Relaxed structures: ScSnSbTe4

A uniaxial stress strained ScSnSbTe4 along [0001]. Positive strain is tensile. Indices refer to the conventional cell of the ordered crystal (R3m). The atoms and the rest of the lattice relaxed, so that the only stress is the imposed one.

ScSnSbTe4 (R3m), relaxed in r2SCAN+rVV10 (our DFT code):
{"group": "R3m", "cell": {"a": 4.271, "c": 41.73}, "sites": [["Sb", "3a", 0, 0, 0.4271], ["Sc", "3a", 0, 0, 0.5743], ["Sn", "3a", 0, 0, 0.0001], ["Te", "3a", 0, 0, 0.1332], ["Te", "3a", 0, 0, 0.2834], ["Te", "3a", 0, 0, 0.7101], ["Te", "3a", 0, 0, 0.8718]]}

ScSnSbTe4 (R3m), relaxed in rVV10 (our DFT code):
{"group": "R3m", "cell": {"a": 4.345, "c": 42.011}, "sites": [["Sb", "3a", 0, 0, 0.4289], ["Sc", "3a", 0, 0, 0.5732], ["Sn", "3a", 0, 0, 0.0001], ["Te", "3a", 0, 0, 0.1353], ["Te", "3a", 0, 0, 0.2817], ["Te", "3a", 0, 0, 0.7103], ["Te", "3a", 0, 0, 0.8706]]}

ScSnSbTe4 (R3m), relaxed in SCAN+rVV10 (VASP):
{"group": "R3m", "cell": {"a": 4.276, "c": 41.568}, "sites": [["Sb", "3a", 0, 0, 0.4272], ["Sc", "3a", 0, 0, 0.5741], ["Sn", "3a", 0, 0, 0.0004], ["Te", "3a", 0, 0, 0.1334], ["Te", "3a", 0, 0, 0.2832], ["Te", "3a", 0, 0, 0.7104], ["Te", "3a", 0, 0, 0.8712]]}

ScSnSbTe4 (R3m), relaxed in optB88-vdW (SIESTA):
{"group": "R3m", "cell": {"a": 4.342, "c": 42.274}, "sites": [["Sb", "3a", 0, 0, 0.4281], ["Sc", "3a", 0, 0, 0.5737], ["Sn", "3a", 0, 0, 0.9997], ["Te", "3a", 0, 0, 0.1348], ["Te", "3a", 0, 0, 0.2821], ["Te", "3a", 0, 0, 0.7101], ["Te", "3a", 0, 0, 0.8715]]}

ScSnSbTe4 (R3m), -2% uniaxial strain along [0001], relaxed in r2SCAN+rVV10 (our DFT code):
{"group": "R3m", "cell": {"a": 4.291, "c": 40.894}, "sites": [["Sb", "3a", 0, 0, 0.4277], ["Sc", "3a", 0, 0, 0.5737], ["Sn", "3a", 0, 0, 0.0002], ["Te", "3a", 0, 0, 0.1341], ["Te", "3a", 0, 0, 0.2831], ["Te", "3a", 0, 0, 0.7103], ["Te", "3a", 0, 0, 0.8709]]}

ScSnSbTe4 (R3m), -2% uniaxial strain along [0001], relaxed in rVV10 (our DFT code):
{"group": "R3m", "cell": {"a": 4.369, "c": 41.169}, "sites": [["Sb", "3a", 0, 0, 0.5708], ["Sc", "3a", 0, 0, 0.4271], ["Sn", "3a", 0, 0, 0.9999], ["Te", "3a", 0, 0, 0.13], ["Te", "3a", 0, 0, 0.2895], ["Te", "3a", 0, 0, 0.7186], ["Te", "3a", 0, 0, 0.8641]]}

ScSnSbTe4 (R3m), -2% uniaxial strain along [0001], relaxed in SCAN+rVV10 (VASP):
{"group": "R3m", "cell": {"a": 4.294, "c": 40.737}, "sites": [["Sb", "3a", 0, 0, 0.428], ["Sc", "3a", 0, 0, 0.5735], ["Sn", "3a", 0, 0, 0.0006], ["Te", "3a", 0, 0, 0.1346], ["Te", "3a", 0, 0, 0.2826], ["Te", "3a", 0, 0, 0.7106], ["Te", "3a", 0, 0, 0.8701]]}

ScSnSbTe4 (R3m), -2% uniaxial strain along [0001], relaxed in optB88-vdW (SIESTA):
{"group": "R3m", "cell": {"a": 4.365, "c": 41.426}, "sites": [["Sb", "3a", 0, 0, 0.5715], ["Sc", "3a", 0, 0, 0.4267], ["Sn", "3a", 0, 0, 0.0002], ["Te", "3a", 0, 0, 0.1291], ["Te", "3a", 0, 0, 0.2897], ["Te", "3a", 0, 0, 0.7182], ["Te", "3a", 0, 0, 0.8646]]}

ScSnSbTe4 (R3m), -1% uniaxial strain along [0001], relaxed in r2SCAN+rVV10 (our DFT code):
{"group": "R3m", "cell": {"a": 4.28, "c": 41.311}, "sites": [["Sb", "3a", 0, 0, 0.5725], ["Sc", "3a", 0, 0, 0.426], ["Sn", "3a", 0, 0, 0.9998], ["Te", "3a", 0, 0, 0.1287], ["Te", "3a", 0, 0, 0.2898], ["Te", "3a", 0, 0, 0.7167], ["Te", "3a", 0, 0, 0.8664]]}

ScSnSbTe4 (R3m), -1% uniaxial strain along [0001], relaxed in rVV10 (our DFT code):
{"group": "R3m", "cell": {"a": 4.356, "c": 41.589}, "sites": [["Sb", "3a", 0, 0, 0.4291], ["Sc", "3a", 0, 0, 0.573], ["Sn", "3a", 0, 0, 0.0001], ["Te", "3a", 0, 0, 0.1356], ["Te", "3a", 0, 0, 0.2815], ["Te", "3a", 0, 0, 0.7104], ["Te", "3a", 0, 0, 0.8702]]}

ScSnSbTe4 (R3m), -1% uniaxial strain along [0001], relaxed in SCAN+rVV10 (VASP):
{"group": "R3m", "cell": {"a": 4.285, "c": 41.153}, "sites": [["Sb", "3a", 0, 0, 0.4276], ["Sc", "3a", 0, 0, 0.5738], ["Sn", "3a", 0, 0, 0.0006], ["Te", "3a", 0, 0, 0.134], ["Te", "3a", 0, 0, 0.2829], ["Te", "3a", 0, 0, 0.7105], ["Te", "3a", 0, 0, 0.8706]]}

ScSnSbTe4 (R3m), -1% uniaxial strain along [0001], relaxed in optB88-vdW (SIESTA):
{"group": "R3m", "cell": {"a": 4.352, "c": 41.848}, "sites": [["Sb", "3a", 0, 0, 0.4284], ["Sc", "3a", 0, 0, 0.5734], ["Sn", "3a", 0, 0, 0.9997], ["Te", "3a", 0, 0, 0.1353], ["Te", "3a", 0, 0, 0.2818], ["Te", "3a", 0, 0, 0.7102], ["Te", "3a", 0, 0, 0.8711]]}

ScSnSbTe4 (R3m), +1% uniaxial strain along [0001], relaxed in r2SCAN+rVV10 (our DFT code):
{"group": "R3m", "cell": {"a": 4.261, "c": 42.146}, "sites": [["Sb", "3a", 0, 0, 0.5733], ["Sc", "3a", 0, 0, 0.4254], ["Sn", "3a", 0, 0, 0], ["Te", "3a", 0, 0, 0.1277], ["Te", "3a", 0, 0, 0.2901], ["Te", "3a", 0, 0, 0.7163], ["Te", "3a", 0, 0, 0.8674]]}

ScSnSbTe4 (R3m), +1% uniaxial strain along [0001], relaxed in rVV10 (our DFT code):
{"group": "R3m", "cell": {"a": 4.334, "c": 42.43}, "sites": [["Sb", "3a", 0, 0, 0.4286], ["Sc", "3a", 0, 0, 0.5734], ["Sn", "3a", 0, 0, 0], ["Te", "3a", 0, 0, 0.1349], ["Te", "3a", 0, 0, 0.2818], ["Te", "3a", 0, 0, 0.7102], ["Te", "3a", 0, 0, 0.8709]]}

ScSnSbTe4 (R3m), +1% uniaxial strain along [0001], relaxed in SCAN+rVV10 (VASP):
{"group": "R3m", "cell": {"a": 4.266, "c": 41.984}, "sites": [["Sb", "3a", 0, 0, 0.4268], ["Sc", "3a", 0, 0, 0.5744], ["Sn", "3a", 0, 0, 0.0005], ["Te", "3a", 0, 0, 0.1329], ["Te", "3a", 0, 0, 0.2834], ["Te", "3a", 0, 0, 0.7103], ["Te", "3a", 0, 0, 0.8718]]}

ScSnSbTe4 (R3m), +1% uniaxial strain along [0001], relaxed in optB88-vdW (SIESTA):
{"group": "R3m", "cell": {"a": 4.334, "c": 42.694}, "sites": [["Sb", "3a", 0, 0, 0.5723], ["Sc", "3a", 0, 0, 0.426], ["Sn", "3a", 0, 0, 0.0003], ["Te", "3a", 0, 0, 0.1279], ["Te", "3a", 0, 0, 0.29], ["Te", "3a", 0, 0, 0.7176], ["Te", "3a", 0, 0, 0.8659]]}

ScSnSbTe4 (R3m), +2% uniaxial strain along [0001], relaxed in r2SCAN+rVV10 (our DFT code):
{"group": "R3m", "cell": {"a": 4.254, "c": 42.563}, "sites": [["Sb", "3a", 0, 0, 0.4262], ["Sc", "3a", 0, 0, 0.575], ["Sn", "3a", 0, 0, 0], ["Te", "3a", 0, 0, 0.1319], ["Te", "3a", 0, 0, 0.2841], ["Te", "3a", 0, 0, 0.7098], ["Te", "3a", 0, 0, 0.873]]}

ScSnSbTe4 (R3m), +2% uniaxial strain along [0001], relaxed in rVV10 (our DFT code):
{"group": "R3m", "cell": {"a": 4.323, "c": 42.85}, "sites": [["Sb", "3a", 0, 0, 0.5717], ["Sc", "3a", 0, 0, 0.4263], ["Sn", "3a", 0, 0, 0], ["Te", "3a", 0, 0, 0.1286], ["Te", "3a", 0, 0, 0.2899], ["Te", "3a", 0, 0, 0.7179], ["Te", "3a", 0, 0, 0.8656]]}

ScSnSbTe4 (R3m), +2% uniaxial strain along [0001], relaxed in SCAN+rVV10 (VASP):
{"group": "R3m", "cell": {"a": 4.26, "c": 42.4}, "sites": [["Sb", "3a", 0, 0, 0.426], ["Sc", "3a", 0, 0, 0.5752], ["Sn", "3a", 0, 0, 0.0003], ["Te", "3a", 0, 0, 0.1318], ["Te", "3a", 0, 0, 0.284], ["Te", "3a", 0, 0, 0.7099], ["Te", "3a", 0, 0, 0.8728]]}

ScSnSbTe4 (R3m), +2% uniaxial strain along [0001], relaxed in optB88-vdW (SIESTA):
{"group": "R3m", "cell": {"a": 4.326, "c": 43.116}, "sites": [["Sb", "3a", 0, 0, 0.4272], ["Sc", "3a", 0, 0, 0.5744], ["Sn", "3a", 0, 0, 0.9996], ["Te", "3a", 0, 0, 0.1334], ["Te", "3a", 0, 0, 0.2827], ["Te", "3a", 0, 0, 0.7098], ["Te", "3a", 0, 0, 0.8728]]}

ScSnSbTe4 (R3m), +2% uniaxial strain along [0001], other dimensions held, relaxed in r2SCAN+rVV10 (our DFT code):
{"group": "R3m", "cell": {"a": 4.27, "c": 42.563}, "sites": [["Sb", "3a", 0, 0, 0.426], ["Sc", "3a", 0, 0, 0.5752], ["Sn", "3a", 0, 0, 0], ["Te", "3a", 0, 0, 0.1315], ["Te", "3a", 0, 0, 0.2842], ["Te", "3a", 0, 0, 0.7097], ["Te", "3a", 0, 0, 0.8734]]}

ScSnSbTe4 (R3m), +2% uniaxial strain along [0001], other dimensions held, relaxed in rVV10 (our DFT code):
{"group": "R3m", "cell": {"a": 4.345, "c": 42.85}, "sites": [["Sb", "3a", 0, 0, 0.4281], ["Sc", "3a", 0, 0, 0.5739], ["Sn", "3a", 0, 0, 0], ["Te", "3a", 0, 0, 0.134], ["Te", "3a", 0, 0, 0.2822], ["Te", "3a", 0, 0, 0.7101], ["Te", "3a", 0, 0, 0.8718]]}

ScSnSbTe4 (R3m), +2% uniaxial strain along [0001], other dimensions held, relaxed in SCAN+rVV10 (VASP):
{"group": "R3m", "cell": {"a": 4.276, "c": 42.4}, "sites": [["Sb", "3a", 0, 0, 0.4258], ["Sc", "3a", 0, 0, 0.5752], ["Sn", "3a", 0, 0, 0.0003], ["Te", "3a", 0, 0, 0.1315], ["Te", "3a", 0, 0, 0.2841], ["Te", "3a", 0, 0, 0.7099], ["Te", "3a", 0, 0, 0.8731]]}

ScSnSbTe4 (R3m), +2% uniaxial strain along [0001], other dimensions held, relaxed in optB88-vdW (SIESTA):
{"group": "R3m", "cell": {"a": 4.342, "c": 43.116}, "sites": [["Sb", "3a", 0, 0, 0.427], ["Sc", "3a", 0, 0, 0.5745], ["Sn", "3a", 0, 0, 0.9996], ["Te", "3a", 0, 0, 0.1332], ["Te", "3a", 0, 0, 0.2828], ["Te", "3a", 0, 0, 0.7098], ["Te", "3a", 0, 0, 0.8731]]}
